Relaxed structures: SrO

In SrO, a fraction x of the Sr atoms was replaced by Mg. Every composition used one cell of 8 atoms with 4 of these sites, and the atoms and the lattice relaxed.

SrO (Fm-3m), relaxed in PBE+D3(BJ) (VASP):
{"group": "Fm-3m", "cell": {"a": 5.159}, "sites": [["O", "4a", 0, 0, 0], ["Sr", "4b", 0, 0, 0.5]]}

Sr3MgO4 (Pm-3m), unstable to distortion according to a learned potential, relaxed in PBEsol (Quantum ESPRESSO):
{"group": "Pm-3m", "cell": {"a": 4.978}, "sites": [["Mg", "1b", 0.5, 0.5, 0.5], ["O", "1a", 0, 0, 0], ["O", "3c", 0, 0.5, 0.5], ["Sr", "3d", 0, 0, 0.5]]}

Sr3MgO4 (Pm-3m), unstable to distortion according to a learned potential, relaxed in PBE+D3(BJ) (VASP):
{"group": "Pm-3m", "cell": {"a": 5.006}, "sites": [["Mg", "1b", 0.5, 0.5, 0.5], ["O", "1a", 0, 0, 0], ["O", "3c", 0, 0.5, 0.5], ["Sr", "3d", 0, 0, 0.5]]}

Sr3MgO4 (Pm-3m), unstable to distortion according to a learned potential, relaxed in PBEsol+D3(BJ) (SIESTA):
{"group": "Pm-3m", "cell": {"a": 4.952}, "sites": [["Mg", "1b", 0.5, 0.5, 0.5], ["O", "1a", 0, 0, 0], ["O", "3c", 0, 0.5, 0.5], ["Sr", "3d", 0, 0, 0.5]]}

SrMgO2 (P4/mmm), relaxed in PBE+D3(BJ) (VASP):
{"group": "P4/mmm", "cell": {"a": 3.411, "c": 4.799}, "sites": [["Mg", "1b", 0, 0, 0.5], ["O", "1a", 0, 0, 0], ["O", "1d", 0.5, 0.5, 0.5], ["Sr", "1c", 0.5, 0.5, 0]]}

SrMgO2 (P4/mmm), relaxed in PBEsol+D3(BJ) (SIESTA):
{"group": "P4/mmm", "cell": {"a": 3.381, "c": 4.763}, "sites": [["Mg", "1b", 0, 0, 0.5], ["O", "1a", 0, 0, 0], ["O", "1d", 0.5, 0.5, 0.5], ["Sr", "1c", 0.5, 0.5, 0]]}

SrMg3O4 (Pm-3m), unstable to distortion according to a learned potential, relaxed in PBE+D3(BJ) (VASP):
{"group": "Pm-3m", "cell": {"a": 4.566}, "sites": [["Mg", "3c", 0, 0.5, 0.5], ["O", "1b", 0.5, 0.5, 0.5], ["O", "3d", 0, 0, 0.5], ["Sr", "1a", 0, 0, 0]]}

SrMg3O4 (Pm-3m), unstable to distortion according to a learned potential, relaxed in r2SCAN (VASP):
{"group": "Pm-3m", "cell": {"a": 4.568}, "sites": [["Mg", "3c", 0, 0.5, 0.5], ["O", "1b", 0.5, 0.5, 0.5], ["O", "3d", 0, 0, 0.5], ["Sr", "1a", 0, 0, 0]]}

SrMg3O4 (Pm-3m), unstable to distortion according to a learned potential, relaxed in PBEsol+D3(BJ) (SIESTA):
{"group": "Pm-3m", "cell": {"a": 4.543}, "sites": [["Mg", "3c", 0, 0.5, 0.5], ["O", "1b", 0.5, 0.5, 0.5], ["O", "3d", 0, 0, 0.5], ["Sr", "1a", 0, 0, 0]]}
